Relaxed structures: CdGa2S4

One point defect at a time was put into CdGa2S4: Ga vacancy (site 2 of 2); Cd vacancy. The perfect cell has 35 atoms. Its lattice was held, and the atoms relaxed.

CdGa2S4 (I-4), relaxed in PBE (GPAW):
{"group": "I-4", "cell": {"a": 5.642, "c": 10.43}, "sites": [["Cd", "2a", 0, 0, 0], ["Ga", "2b", 0, 0, 0.5], ["Ga", "2d", 0, 0.5, 0.75], ["S", "8g", 0.2314, 0.2331, 0.6352]]}

A neutral Ga vacancy (site 2 of 2) in CdGa2S4 (I-4), 35-atom cell, spin-polarized, relaxed in PBE (GPAW):
{"group": "I-4", "cell": {"a": 12.616, "c": 10.43}, "sites": [["Cd", "2a", 0, 0, 0], ["Cd", "8g", 0.0991, 0.2954, 0.4914], ["Ga", "2c", 0, 0.5, 0.25], ["Ga", "8g", 0.1015, 0.8005, 0.7506], ["Ga", "8g", 0.1019, 0.2998, 0.9993], ["S", "8g", 0.0373, 0.6543, 0.1367], ["S", "8g", 0.0454, 0.1369, 0.3594], ["S", "8g", 0.0526, 0.1614, 0.8653], ["S", "8g", 0.0593, 0.6488, 0.6328], ["S", "8g", 0.2421, 0.2532, 0.1326]]}

A neutral Cd vacancy in CdGa2S4 (I-4), 35-atom cell, spin-polarized, relaxed in PBE (GPAW):
{"group": "I-4", "cell": {"a": 12.616, "c": 10.43}, "sites": [["Cd", "8g", 0.0997, 0.7991, 0.2485], ["Ga", "2a", 0, 0, 0], ["Ga", "2c", 0, 0.5, 0.25], ["Ga", "8g", 0.0971, 0.3023, 0.505], ["Ga", "8g", 0.101, 0.7999, 0.7476], ["S", "8g", 0.0383, 0.1523, 0.8839], ["S", "8g", 0.0463, 0.6385, 0.1134], ["S", "8g", 0.0482, 0.654, 0.6301], ["S", "8g", 0.0601, 0.1491, 0.3872], ["S", "8g", 0.2401, 0.7531, 0.8858]]}
